Relaxed structures: CuGaS2

The amount of Ti in CuGaS2 was varied, by putting it in place of one Ga atom in cells of 64, 40 and 16 atoms. In each cell the atoms and the lattice relaxed.

CuGaS2 (I-42d), relaxed in PBEsol+U (VASP):
{"group": "I-42d", "cell": {"a": 5.295, "c": 10.442}, "sites": [["Cu", "4a", 0, 0, 0], ["Ga", "4b", 0, 0, 0.5], ["S", "8d", 0.2485, 0.25, 0.125]]}

CuGaS2 (I-42d), relaxed in TM (VASP):
{"group": "I-42d", "cell": {"a": 5.302, "c": 10.484}, "sites": [["Cu", "4a", 0, 0, 0], ["Ga", "4b", 0, 0, 0.5], ["S", "8d", 0.2493, 0.25, 0.125]]}

Ti substituting for Ga in CuGaS2 (I-42d), 6.25% Ti, spin-polarized, relaxed in HSE06 (our DFT code):
{"group": "I-4", "cell": {"a": 10.725, "c": 21.168}, "sites": [["Cu", "2c", 0, 0.5, 0.25], ["Cu", "2d", 0, 0.5, 0.75], ["Cu", "4e", 0, 0, 0.2499], ["Cu", "8g", 0.0001, 0.2489, 0.3752], ["Cu", "8g", 0.0002, 0.25, 0.8744], ["Cu", "8g", 0.2487, 0.7503, 0.9999], ["Ga", "2b", 0, 0, 0.5], ["Ga", "4f", 0, 0.5, 0.0001], ["Ga", "8g", 0.0002, 0.7496, 0.625], ["Ga", "8g", 0.0012, 0.2532, 0.1263], ["Ga", "8g", 0.2497, 0.25, 0.7501], ["S", "8g", 0.122, 0.1255, 0.5624], ["S", "8g", 0.1223, 0.6247, 0.0627], ["S", "8g", 0.1227, 0.6247, 0.5624], ["S", "8g", 0.1233, 0.1283, 0.0653], ["S", "8g", 0.1245, 0.8715, 0.1875], ["S", "8g", 0.1246, 0.3724, 0.6877], ["S", "8g", 0.1247, 0.872, 0.6875], ["S", "8g", 0.1254, 0.6265, 0.3116], ["Ti", "2a", 0, 0, 0]]}

Ti substituting for Ga in CuGaS2 (I-42d), 6.25% Ti, spin-polarized, relaxed in PBEsol (our DFT code):
{"group": "I-4", "cell": {"a": 10.55, "c": 21.058}, "sites": [["Cu", "2c", 0, 0.5, 0.25], ["Cu", "2d", 0, 0.5, 0.75], ["Cu", "4e", 0, 0, 0.25], ["Cu", "8g", 0.0001, 0.2487, 0.3752], ["Cu", "8g", 0.0002, 0.7507, 0.8746], ["Cu", "8g", 0.2484, 0.7505, 0.9999], ["Ga", "2b", 0, 0, 0.5], ["Ga", "4f", 0, 0.5, 0.0002], ["Ga", "8g", 0.0001, 0.7492, 0.6249], ["Ga", "8g", 0.0017, 0.253, 0.1262], ["Ga", "8g", 0.2496, 0.2499, 0.7503], ["S", "8g", 0.1205, 0.6269, 0.3116], ["S", "8g", 0.1225, 0.625, 0.8123], ["S", "8g", 0.1232, 0.1244, 0.3126], ["S", "8g", 0.1233, 0.1244, 0.8126], ["S", "8g", 0.1245, 0.3722, 0.9376], ["S", "8g", 0.1247, 0.3728, 0.4372], ["S", "8g", 0.1257, 0.8728, 0.4377], ["S", "8g", 0.1271, 0.1271, 0.0642], ["Ti", "2a", 0, 0, 0]]}

Ti substituting for Ga in CuGaS2 (I-42d), 6.25% Ti, spin-polarized, relaxed in r2SCAN (our DFT code):
{"group": "I-4", "cell": {"a": 10.631, "c": 21.127}, "sites": [["Cu", "2c", 0, 0.5, 0.25], ["Cu", "2d", 0, 0.5, 0.75], ["Cu", "4e", 0, 0, 0.2499], ["Cu", "8g", 0.0001, 0.7504, 0.8744], ["Cu", "8g", 0.0002, 0.2488, 0.3753], ["Cu", "8g", 0.2484, 0.7505, 0.9998], ["Ga", "2b", 0, 0, 0.5], ["Ga", "4f", 0, 0.5, 0.0001], ["Ga", "8g", 0.0001, 0.7495, 0.6249], ["Ga", "8g", 0.0014, 0.2533, 0.1263], ["Ga", "8g", 0.2496, 0.25, 0.7502], ["S", "8g", 0.1227, 0.6267, 0.3116], ["S", "8g", 0.1244, 0.8742, 0.1875], ["S", "8g", 0.1246, 0.8746, 0.6875], ["S", "8g", 0.1246, 0.3746, 0.9376], ["S", "8g", 0.1246, 0.3751, 0.6877], ["S", "8g", 0.1247, 0.1255, 0.5624], ["S", "8g", 0.1247, 0.3751, 0.4373], ["S", "8g", 0.1258, 0.1281, 0.0651], ["Ti", "2a", 0, 0, 0]]}

Ti substituting for Ga in CuGaS2 (I-42d), 10% Ti, spin-polarized, relaxed in HSE06 (our DFT code):
{"group": "I-4", "cell": {"a": 11.982, "c": 10.622}, "sites": [["Cu", "2a", 0, 0, 0], ["Cu", "2d", 0, 0.5, 0.75], ["Cu", "8g", 0.0972, 0.2979, 0.498], ["Cu", "8g", 0.1005, 0.8001, 0.2472], ["Ga", "2c", 0, 0.5, 0.25], ["Ga", "8g", 0.1002, 0.3011, 0], ["Ga", "8g", 0.1023, 0.7975, 0.7539], ["S", "8g", 0.0482, 0.1533, 0.8764], ["S", "8g", 0.0483, 0.648, 0.1241], ["S", "8g", 0.0519, 0.6513, 0.6259], ["S", "8g", 0.0528, 0.1489, 0.3675], ["S", "8g", 0.2487, 0.7503, 0.3777], ["Ti", "2b", 0, 0, 0.5]]}

Ti substituting for Ga in CuGaS2 (I-42d), 10% Ti, spin-polarized, relaxed in PBEsol (our DFT code):
{"group": "I-4", "cell": {"a": 11.782, "c": 10.566}, "sites": [["Cu", "2a", 0, 0, 0], ["Cu", "2d", 0, 0.5, 0.75], ["Cu", "8g", 0.097, 0.2973, 0.4981], ["Cu", "8g", 0.1002, 0.8001, 0.2476], ["Ga", "2c", 0, 0.5, 0.25], ["Ga", "8g", 0.0999, 0.301, 0.9997], ["Ga", "8g", 0.1026, 0.7979, 0.7534], ["S", "8g", 0.0481, 0.6493, 0.6258], ["S", "8g", 0.0501, 0.1491, 0.876], ["S", "8g", 0.0501, 0.1515, 0.3694], ["S", "8g", 0.0529, 0.65, 0.1242], ["S", "8g", 0.2462, 0.2465, 0.6221], ["Ti", "2b", 0, 0, 0.5]]}

Ti substituting for Ga in CuGaS2 (I-42d), 10% Ti, spin-polarized, relaxed in r2SCAN (our DFT code):
{"group": "I-4", "cell": {"a": 11.873, "c": 10.602}, "sites": [["Cu", "2a", 0, 0, 0], ["Cu", "2d", 0, 0.5, 0.75], ["Cu", "8g", 0.097, 0.2973, 0.4978], ["Cu", "8g", 0.1002, 0.8001, 0.2471], ["Ga", "2c", 0, 0.5, 0.25], ["Ga", "8g", 0.1002, 0.3011, 0.9998], ["Ga", "8g", 0.1026, 0.7977, 0.7538], ["S", "8g", 0.0492, 0.1512, 0.8763], ["S", "8g", 0.0498, 0.6503, 0.6259], ["S", "8g", 0.0507, 0.6489, 0.124], ["S", "8g", 0.0516, 0.1509, 0.3677], ["S", "8g", 0.2474, 0.7522, 0.3778], ["Ti", "2b", 0, 0, 0.5]]}

Ti substituting for Ga in CuGaS2 (I-42d), 25% Ti, spin-polarized, relaxed in HSE06 (our DFT code) (doubtful: two programs disagree under PBEsol):
16
Lattice="-2.678 2.6739 -5.3673 -2.678 2.6739 5.3673 5.3604 5.3523 0" pbc="T T T"
Ti 0.001 2.675 -2.684
Cu -2.677 5.349 -2.671
S 1.325 6.687 -1.362
S -1.386 3.971 -1.286
Cu 0.007 0.02 -0.003
Cu -0.005 5.33 -0.003
Ga 2.63 7.995 0.002
Ga -2.624 8.055 0.002
S 1.379 4.009 1.344
S -1.33 6.712 1.306
S 3.983 6.693 1.344
S 1.337 9.338 1.306
Ga 2.681 5.351 2.68
Cu 0.003 8.025 2.677
S 1.36 6.689 4.005
S -1.29 4.053 4.081

Ti substituting for Ga in CuGaS2 (I-42d), 25% Ti, spin-polarized, relaxed in PBEsol (our DFT code) (doubtful: two programs disagree under PBEsol):
16
Lattice="-2.6305 2.6331 -5.3182 -2.6305 2.6331 5.3182 5.266 5.2712 0" pbc="T T T"
Ti 0.001 2.634 -2.654
Cu -2.629 5.267 -2.647
S -1.354 3.958 -1.296
S 1.294 6.534 -1.347
Cu -0.016 5.249 -0.003
Ga -2.575 7.924 0
Ga 2.583 7.882 0
S -1.297 1.321 1.326
S 1.3 3.948 1.326
S -1.266 6.594 1.319
S 1.273 9.212 1.319
Ga 2.634 5.27 2.648
Cu 0.004 7.903 2.654
S -1.274 3.943 4.022
S 1.345 6.639 3.971
Cu -2.612 2.653 5.315

Ti substituting for Ga in CuGaS2 (I-42d), 25% Ti, spin-polarized, relaxed in r2SCAN (our DFT code) (doubtful: two programs disagree under PBEsol):
16
Lattice="-2.6552 2.6492 -5.3533 -2.6552 2.6492 5.3533 5.3139 5.3018 0" pbc="T T T"
Ti 0.001 2.65 -2.674
Cu -2.654 5.299 -2.658
S 1.309 6.596 -1.359
S -1.378 3.961 -1.287
Cu 0.013 0.025 -0.004
Cu -0.012 5.275 -0.004
Ga 2.601 7.926 0.002
Ga -2.595 7.975 0.002
S 1.34 3.969 1.338
S -1.288 6.644 1.308
S 3.975 6.633 1.338
S 1.293 9.256 1.308
Ga 2.658 5.301 2.67
Cu 0.003 7.95 2.668
S 1.351 6.655 3.994
S -1.276 3.988 4.066

Ti substituting for Ga in CuGaS2 (I-42d), 25% Ti, spin-polarized, relaxed in PBEsol+U (VASP):
16
Lattice="-2.6376 2.6411 -5.3023 -2.6376 2.6411 5.3023 5.2808 5.2878 0" pbc="T T T"
Ti 0.001 2.642 -2.647
Cu -2.636 5.284 -2.638
S -1.357 3.956 -1.29
S 1.3 6.568 -1.345
Cu -0.013 5.269 -0.003
Ga 2.594 7.899 0
Ga -2.585 7.956 0
S -1.315 1.323 1.325
S 1.318 3.962 1.325
S -1.285 6.617 1.313
S 1.293 9.238 1.313
Ga 2.642 5.286 2.642
Cu 0.004 7.927 2.642
S -1.278 3.97 4.013
S 1.346 6.645 3.957
Cu -2.622 2.657 5.3
